Relaxed structures: Ti5Nb2C3N4

The amount of O in Ti5Nb2C3N4 was varied, by putting it in place of one N atom (site 4 of 4) in cells of 42 and 14 atoms. In each cell the atoms and the lattice relaxed.

O substituting for N (site 4 of 4) in Ti5Nb2C3N4 (R3m), 8.33% O, relaxed in PBE (VASP):
42
Lattice="-4.5994 -2.6555 0.0004 4.5992 -2.6551 -0.0002 1.5321 0.8846 17.5836" pbc="T T T"
Ti 1.533 -2.655 0.017
Ti 0 0 0.017
Ti -1.533 -2.655 0.055
C -0.004 -3.538 1.256
C -1.533 -0.89 1.256
C 1.537 -0.883 1.256
Ti 1.478 -4.393 2.437
Ti 3.067 -1.834 2.436
Ti 0.056 -1.738 2.437
N 1.533 -2.655 3.737
N 0 0 3.737
O -1.533 -2.656 3.775
Ti 0.091 -3.594 5.009
Ti 3.066 -3.434 5.008
Ti 1.441 -0.938 5.008
N -3.04 -1.785 6.103
N -0.028 -1.786 6.101
N 3.067 -1.74 6.102
Nb -1.534 -2.656 7.389
Nb 1.533 -2.652 7.443
Nb 0.002 -0.002 7.443
N -0.014 -3.533 8.752
N -1.534 -0.901 8.752
N 1.547 -0.877 8.756
Nb 1.527 -4.422 10.137
Nb 0.001 -1.77 10.137
Nb 3.066 -1.777 10.137
C -1.535 -2.656 11.39
C 1.532 -2.655 11.397
C -0.001 -0.001 11.397
Ti 0.001 -3.542 12.631
Ti 3.065 -3.538 12.631
Ti 1.531 -0.886 12.63
C -3.067 -1.771 13.914
C -0.002 -1.771 13.916
C 3.065 -1.77 13.913
Ti -1.533 -2.655 15.1
Ti 1.531 -2.655 15.101
Ti -0.001 -0.002 15.101
N -0.001 -3.547 16.357
N 3.06 -3.538 16.357
N 1.537 -0.883 16.357

O substituting for N (site 4 of 4) in Ti5Nb2C3N4 (R3m), 25% O, relaxed in PBE (VASP):
14
Lattice="3.0685 0 0 -1.5343 -2.6574 0 0 1.7716 -17.6655" pbc="T T T"
Ti 1.534 -0.886 -17.657
C 1.534 0.886 -16.417
Ti 0 0 -15.302
O 1.534 -0.886 -13.902
Ti 1.534 0.886 -12.521
N 0 0 -11.533
Nb 1.534 -0.886 -10.199
N 1.534 0.886 -8.87
Nb 0 0 -7.462
C 1.534 -0.886 -6.209
Ti 0 -1.772 -4.977
C 0 0 -3.69
Ti 1.534 -0.886 -2.498
N 0 -1.772 -1.255
